Computed properties of Ge3Pb8C (P3m1)

Ge3Pb8C was modelled from Ge3Si8C (P3m1; itself made from Si by substitution) by replacing Si by Pb.

Method
VASP relaxed the cell in r2SCAN, with PBE PAW potentials (C, Ge_d, Pb_d), a 520 eV cutoff, Gaussian smearing of 0.1 eV. That geometry also served for the hybrid HSE06 (VASP). A copy was also relaxed with PBEsol (VASP).

Computing times, on virtual CPUs of a shared Intel Xeon server
Method | k-points | One run
r2SCAN (VASP) | 8×8×2 | not given
r2SCAN (GPAW) | 8×8×2 | 16 min on 8 CPUs
PBEsol (VASP) | 8×8×2 | not given
v2-sregTM (VASP) | 8×8×2 | not given
r2SCAN+rVV10 (VASP) | 8×8×2 | not given
N12-SX (VASP) | 5×5×1 | not given
HSE06 (VASP) | 8×8×2 | not given
One run is the wall time to compute the 12-atom cell from scratch, at fixed geometry with those k-points, plus any analysis of its bands, orbitals and charges, which differs between methods. HSE06 (VASP) takes its exact exchange from every second k-point along each axis.

A machine-learned potential finds that this structure, once disturbed, distorts and gains at least 92 meV per atom. The formation energy's elemental references include diamond-cubic C. HSE06 tends to make a metal's bands too wide and its moments too large, so a GGA is often nearer to measurement. The density of states is a broadened average over interpolated bands, and can be 20% or more from the value at the Fermi level itself.

Properties
Property | r2SCAN | HSE06 | PBEsol
Formation energy (eV/atom) | 0.469 | n/a | 0.557
Volume per atom (Å³) | 33.05 | n/a | 32.44
Density of states within 0.4 eV of E_F (states/eV per atom) | 0.28 | 0.22 | 0.32

It has no band gap in r2SCAN. It has none in HSE06 either. The machine-learned potential MACE-MPA-0 has no result, as its cell changes shape by over a third as it relaxes.

Stability
In r2SCAN it is unstable against its elements.

Structure
Trigonal, P3m1 (No. 156), with a = 4.479 Å, c = 22.828 Å
C 1c (2/3, 1/3, 0.4661)
Pb 1a (0, 0, 0.1439), 1c (2/3, 1/3, 0.0825), 1a (0, 0, 0.2766), 1b (1/3, 2/3, 0.4389), 1a (0, 0, 0.5967), 1b (1/3, 2/3, 0.7905), 1a (0, 0, 0.7279), 1c (2/3, 1/3, 0.9506)
Ge 1b (1/3, 2/3, 0.3162), 1c (2/3, 1/3, 0.5504), 1b (1/3, 2/3, 0.9096)